Relaxed structures: MoP

In MoP, one Mo atom in 18 was replaced by Nb, Ta or W. All runs used one cell of 36 atoms, in which the atoms and the lattice relaxed.

MoP (P3m1), relaxed in r2SCAN:
{"group": "P3m1", "cell": {"a": 3.235, "c": 3.182}, "sites": [["Mo", "1a", 0, 0, 0.0001], ["P", "1c", "2/3", "1/3", 0.4999]]}

MoP (P3m1), relaxed in HSE06:
{"group": "P3m1", "cell": {"a": 3.201, "c": 3.173}, "sites": [["Mo", "1a", 0, 0, 0.0001], ["P", "1c", "2/3", "1/3", 0.4999]]}

Nb substituting for Mo in MoP (P3m1), 1 in 18, relaxed in r2SCAN:
{"group": "R3m", "cell": {"a": 9.718, "c": 19.145}, "sites": [["Mo", "3a", 0, 0, 0.1674], ["Mo", "3a", 0, 0, 0.3335], ["Mo", "3a", 0, 0, 0.5001], ["Mo", "3a", 0, 0, 0.6666], ["Mo", "3a", 0, 0, 0.8326], ["Mo", "18c", 0.0001, 0.3338, 0], ["Mo", "18c", 0.0002, 0.3326, 0.5], ["Nb", "3a", 0, 0, 0.0001], ["P", "9b", 0.1088, 0.5544, 0.7508], ["P", "9b", 0.1091, 0.5545, 0.5824], ["P", "9b", 0.1107, 0.5554, 0.4166], ["P", "9b", 0.1109, 0.2218, 0.4166], ["P", "9b", 0.1109, 0.5555, 0.9166], ["P", "9b", 0.1111, 0.2222, 0.5836]]}

Nb substituting for Mo in MoP (P3m1), 1 in 18, relaxed in PBEsol:
{"group": "R3m", "cell": {"a": 9.631, "c": 19.095}, "sites": [["Mo", "3a", 0, 0, 0.1674], ["Mo", "3a", 0, 0, 0.3335], ["Mo", "3a", 0, 0, 0.5001], ["Mo", "3a", 0, 0, 0.6666], ["Mo", "3a", 0, 0, 0.8326], ["Mo", "18c", 0.0002, 0.3338, 0], ["Mo", "18c", 0.0002, 0.3327, 0.5], ["Nb", "3a", 0, 0, 0.0001], ["P", "9b", 0.1091, 0.5545, 0.7508], ["P", "9b", 0.1093, 0.5546, 0.5825], ["P", "9b", 0.1107, 0.5553, 0.4166], ["P", "9b", 0.1109, 0.5555, 0.9166], ["P", "9b", 0.1109, 0.2218, 0.4166], ["P", "9b", 0.1111, 0.2222, 0.5836]]}

Nb substituting for Mo in MoP (P3m1), 1 in 18, relaxed in HSE06:
{"group": "R3m", "cell": {"a": 9.616, "c": 19.098}, "sites": [["Mo", "3a", 0, 0, 0.1674], ["Mo", "3a", 0, 0, 0.3335], ["Mo", "3a", 0, 0, 0.5001], ["Mo", "3a", 0, 0, 0.6665], ["Mo", "3a", 0, 0, 0.8325], ["Mo", "18c", 0.0001, 0.3339, 0], ["Mo", "18c", 0.0003, 0.3327, 0.5], ["Nb", "3a", 0, 0, 0.0001], ["P", "9b", 0.1087, 0.5543, 0.7508], ["P", "9b", 0.1091, 0.5545, 0.5825], ["P", "9b", 0.1108, 0.5554, 0.4166], ["P", "9b", 0.1108, 0.2217, 0.4166], ["P", "9b", 0.111, 0.5555, 0.9165], ["P", "9b", 0.1111, 0.2222, 0.5836]]}

Ta substituting for Mo in MoP (P3m1), 1 in 18, relaxed in r2SCAN:
{"group": "R3m", "cell": {"a": 9.718, "c": 19.142}, "sites": [["Mo", "3a", 0, 0, 0.1675], ["Mo", "3a", 0, 0, 0.3335], ["Mo", "3a", 0, 0, 0.5], ["Mo", "3a", 0, 0, 0.6666], ["Mo", "3a", 0, 0, 0.8326], ["Mo", "18c", 0.0003, 0.3335, 0.3333], ["Mo", "18c", 0.0003, 0.3327, 0.5], ["P", "9b", 0.1089, 0.5544, 0.7507], ["P", "9b", 0.1091, 0.5546, 0.5825], ["P", "9b", 0.1109, 0.5554, 0.9166], ["P", "9b", 0.1109, 0.5554, 0.4167], ["P", "9b", 0.1109, 0.2218, 0.4165], ["P", "9b", 0.111, 0.222, 0.5835], ["Ta", "3a", 0, 0, 0.0001]]}

Ta substituting for Mo in MoP (P3m1), 1 in 18, relaxed in PBEsol:
{"group": "R3m", "cell": {"a": 9.632, "c": 19.094}, "sites": [["Mo", "3a", 0, 0, 0.1674], ["Mo", "3a", 0, 0, 0.3335], ["Mo", "3a", 0, 0, 0.5], ["Mo", "3a", 0, 0, 0.6666], ["Mo", "3a", 0, 0, 0.8326], ["Mo", "18c", 0.0002, 0.3334, 0.3333], ["Mo", "18c", 0.0003, 0.3327, 0.5], ["P", "9b", 0.1089, 0.5545, 0.7508], ["P", "9b", 0.1091, 0.5546, 0.5825], ["P", "9b", 0.1108, 0.5554, 0.4167], ["P", "9b", 0.1108, 0.5554, 0.9166], ["P", "9b", 0.1109, 0.2219, 0.4165], ["P", "9b", 0.111, 0.2221, 0.5835], ["Ta", "3a", 0, 0, 0.0001]]}

Ta substituting for Mo in MoP (P3m1), 1 in 18, relaxed in HSE06:
{"group": "R3m", "cell": {"a": 9.618, "c": 19.097}, "sites": [["Mo", "3a", 0, 0, 0.1675], ["Mo", "3a", 0, 0, 0.3336], ["Mo", "3a", 0, 0, 0.5001], ["Mo", "3a", 0, 0, 0.6665], ["Mo", "3a", 0, 0, 0.8326], ["Mo", "18c", 0.0004, 0.3326, 0.5], ["Mo", "18c", 0.0005, 0.3335, 0.3333], ["P", "9b", 0.1083, 0.5541, 0.7508], ["P", "9b", 0.1087, 0.5543, 0.5825], ["P", "9b", 0.1108, 0.2217, 0.4165], ["P", "9b", 0.111, 0.5555, 0.4167], ["P", "9b", 0.111, 0.5555, 0.9165], ["P", "9b", 0.111, 0.222, 0.5836], ["Ta", "3a", 0, 0, 0.0001]]}

W substituting for Mo in MoP (P3m1), 1 in 18, relaxed in r2SCAN:
{"group": "R3m", "cell": {"a": 9.705, "c": 19.096}, "sites": [["Mo", "3a", 0, 0, 0.167], ["Mo", "3a", 0, 0, 0.3334], ["Mo", "3a", 0, 0, 0.4999], ["Mo", "3a", 0, 0, 0.6666], ["Mo", "3a", 0, 0, 0.8332], ["Mo", "18c", 0.0001, 0.3334, 0.5], ["Mo", "18c", 0.0004, 0.3334, 0.6667], ["P", "9b", 0.1109, 0.5555, 0.5834], ["P", "9b", 0.111, 0.5555, 0.0832], ["P", "9b", 0.111, 0.5555, 0.7499], ["P", "9b", 0.111, 0.5555, 0.9167], ["P", "9b", 0.111, 0.222, 0.7501], ["P", "9b", 0.111, 0.222, 0.5832], ["W", "3a", 0, 0, 0]]}

W substituting for Mo in MoP (P3m1), 1 in 18, relaxed in PBEsol:
{"group": "R3m", "cell": {"a": 9.622, "c": 19.045}, "sites": [["Mo", "3a", 0, 0, 0.167], ["Mo", "3a", 0, 0, 0.3334], ["Mo", "3a", 0, 0, 0.4999], ["Mo", "3a", 0, 0, 0.6666], ["Mo", "3a", 0, 0, 0.8332], ["Mo", "18c", 0, 0.3335, 0.1667], ["Mo", "18c", 0.0004, 0.3334, 0.6667], ["P", "9b", 0.1108, 0.5554, 0.5833], ["P", "9b", 0.1108, 0.5554, 0.7501], ["P", "9b", 0.111, 0.5555, 0.9167], ["P", "9b", 0.111, 0.5555, 0.0832], ["P", "9b", 0.111, 0.222, 0.5832], ["P", "9b", 0.111, 0.222, 0.7501], ["W", "3a", 0, 0, 0]]}

W substituting for Mo in MoP (P3m1), 1 in 18, relaxed in HSE06:
{"group": "R3m", "cell": {"a": 9.606, "c": 19.047}, "sites": [["Mo", "3a", 0, 0, 0.167], ["Mo", "3a", 0, 0, 0.3334], ["Mo", "3a", 0, 0, 0.4999], ["Mo", "3a", 0, 0, 0.6666], ["Mo", "3a", 0, 0, 0.8332], ["Mo", "18c", 0, 0.3335, 0.1667], ["Mo", "18c", 0, 0.3336, 0.3333], ["P", "9b", 0.1106, 0.5553, 0.5833], ["P", "9b", 0.1106, 0.5553, 0.75], ["P", "9b", 0.111, 0.222, 0.7501], ["P", "9b", 0.111, 0.222, 0.5832], ["P", "9b", 0.111, 0.5555, 0.9167], ["P", "9b", 0.111, 0.5555, 0.0832], ["W", "3a", 0, 0, 0]]}
